Hexagonal BaAs from first principles

BaAs was modelled from CaAs (P-62m) by replacing Ca by Ba.

How was it computed?
The geometry is from r2SCAN (VASP, 520 eV cutoff) under symmetry constraints. Single-point runs followed with the hybrid HSE06 (VASP). Values from PBEsol (VASP) and the machine-learned potential PET-OMat-S follow a separate relaxation.

Computing times, on virtual CPUs of a shared AMD EPYC server
Method | k-points | One run
r2SCAN (VASP) | 5×5×6 | not given
r2SCAN (GPAW) | 5×5×6 | 19 min on 8 CPUs
PBEsol (VASP) | 5×5×6 | not given
SCAN+rVV10 (VASP) | 5×5×6 | not given
SCAN (VASP) | 5×5×6 | not given
HSE06 (VASP) | 3×3×3 | not given
PET-OMat-S | n/a | under 1 s on 1 CPU
One run is the wall time to compute the 12-atom cell from scratch, at fixed geometry with those k-points, plus any analysis of its bands, orbitals and charges, which differs between methods.

What does the calculation predict?
Property | Method and value
Band gap (eV) | r2SCAN gives 0.60, HSE06 gives 0.95, PBEsol gives 0.28
Formation energy (eV/atom) | r2SCAN gives −1.306, PBEsol gives −1.075, PET-OMat-S gives −1.045
Volume per atom (Å³) | r2SCAN gives 36.34, PBEsol gives 34.85, PET-OMat-S gives 37.03
Bulk modulus (GPa) | PET-OMat-S gives 31
Harmonic-mean electron mass (m_e) | r2SCAN gives 0.282
Harmonic-mean hole mass (m_e) | r2SCAN gives 0.76

In r2SCAN the gap is indirect; the valence edge is mainly As p; the conduction edge is mainly As p and As s.

What is known of its stability?
At 0 K, PET-OMat-S finds no imaginary vibration in a supercell of 24 atoms.

Where are the atoms?
{"space_group": "P-62m (No. 189)", "abc_angstrom": [8.751, 8.751, 6.576], "angles": [90, 90, 120], "sites": [["Ba", "3f", 0, 0.3073, 0], ["Ba", "3g", 0, 0.6432, 0.5], ["As", "2e", 0, 0, 0.3111], ["As", "4h", 0.3333, 0.6667, 0.1945]]}

Ba has 6 As at 3.30 to 3.46 Å.